Relaxed structures: HgZn4STe4

In HgZn4STe4, a fraction x of the Hg atoms was replaced by Cd. Every composition used one cell of 20 atoms with 2 of these sites, and the atoms and the lattice relaxed.

HgZn4STe4 (Cm), relaxed in r2SCAN (VASP):
{"group": "Cm", "cell": {"a": 7.419, "b": 4.293, "c": 17.747, "beta": 97.92}, "sites": [["Hg", "2a", 0.0002, 0.5, 0.4984], ["S", "2a", 0.2477, 0.5, 0.2441], ["Te", "2a", 0.0552, 0.5, 0.6566], ["Te", "2a", 0.1431, 0, 0.4271], ["Te", "2a", 0.3511, 0, 0.0593], ["Te", "2a", 0.4512, 0.5, 0.8578], ["Zn", "2a", 0.0924, 0, 0.2776], ["Zn", "2a", 0.2018, 0.5, 0.1117], ["Zn", "2a", 0.3014, 0, 0.9096], ["Zn", "2a", 0.4059, 0.5, 0.7077]]}

HgZn4STe4 (Cm), relaxed in PBEsol (Quantum ESPRESSO):
{"group": "Cm", "cell": {"a": 7.355, "b": 4.265, "c": 17.629, "beta": 97.86}, "sites": [["Hg", "2a", 0.4997, 0, 0.4985], ["S", "2a", 0.2482, 0.5, 0.2447], ["Te", "2a", 0.0522, 0.5, 0.6566], ["Te", "2a", 0.1421, 0, 0.4266], ["Te", "2a", 0.353, 0, 0.0595], ["Te", "2a", 0.4526, 0.5, 0.8579], ["Zn", "2a", 0.0917, 0, 0.2762], ["Zn", "2a", 0.2041, 0.5, 0.1121], ["Zn", "2a", 0.3035, 0, 0.9098], ["Zn", "2a", 0.4029, 0.5, 0.708]]}

CdHgZn8S2Te8 (Cm), relaxed in PBEsol (Quantum ESPRESSO):
{"group": "Cm", "cell": {"a": 35.015, "b": 4.261, "c": 7.353, "beta": 94.13}, "sites": [["Cd", "2a", 0.2484, 0.5, 0.2484], ["Hg", "2a", 0.2494, 0, 0.7494], ["S", "2a", 0.1224, 0.5, 0.8744], ["S", "2a", 0.1224, 0, 0.3744], ["Te", "2a", 0.0297, 0, 0.6768], ["Te", "2a", 0.0298, 0.5, 0.1768], ["Te", "2a", 0.2134, 0, 0.0717], ["Te", "2a", 0.2135, 0.5, 0.5698], ["Te", "2a", 0.3279, 0.5, 0.2762], ["Te", "2a", 0.3285, 0, 0.776], ["Te", "2a", 0.4289, 0, 0.4763], ["Te", "2a", 0.429, 0.5, 0.9764], ["Zn", "2a", 0.0561, 0.5, 0.8521], ["Zn", "2a", 0.0561, 0, 0.3522], ["Zn", "2a", 0.1384, 0, 0.0466], ["Zn", "2a", 0.1384, 0.5, 0.547], ["Zn", "2a", 0.354, 0.5, 0.9522], ["Zn", "2a", 0.354, 0, 0.4503], ["Zn", "2a", 0.4549, 0.5, 0.6515], ["Zn", "2a", 0.4549, 0, 0.1516]]}

CdZn4STe4 (Cm), relaxed in r2SCAN (VASP):
{"group": "Cm", "cell": {"a": 7.412, "b": 4.287, "c": 17.756, "beta": 97.92}, "sites": [["Cd", "2a", 0.0001, 0.5, 0.497], ["S", "2a", 0.2476, 0.5, 0.2443], ["Te", "2a", 0.0555, 0.5, 0.6563], ["Te", "2a", 0.1434, 0, 0.4273], ["Te", "2a", 0.3512, 0, 0.0595], ["Te", "2a", 0.451, 0.5, 0.858], ["Zn", "2a", 0.0919, 0, 0.2778], ["Zn", "2a", 0.2018, 0.5, 0.1119], ["Zn", "2a", 0.301, 0, 0.9098], ["Zn", "2a", 0.4065, 0.5, 0.7081]]}

CdZn4STe4 (Cm), relaxed in PBEsol (Quantum ESPRESSO):
{"group": "Cm", "cell": {"a": 7.352, "b": 4.258, "c": 17.626, "beta": 97.9}, "sites": [["Cd", "2a", 0.4996, 0, 0.497], ["S", "2a", 0.2482, 0.5, 0.2449], ["Te", "2a", 0.0518, 0.5, 0.656], ["Te", "2a", 0.1428, 0, 0.4273], ["Te", "2a", 0.3531, 0, 0.0596], ["Te", "2a", 0.4525, 0.5, 0.8579], ["Zn", "2a", 0.0921, 0, 0.2773], ["Zn", "2a", 0.2041, 0.5, 0.1123], ["Zn", "2a", 0.3033, 0, 0.9098], ["Zn", "2a", 0.4025, 0.5, 0.7079]]}
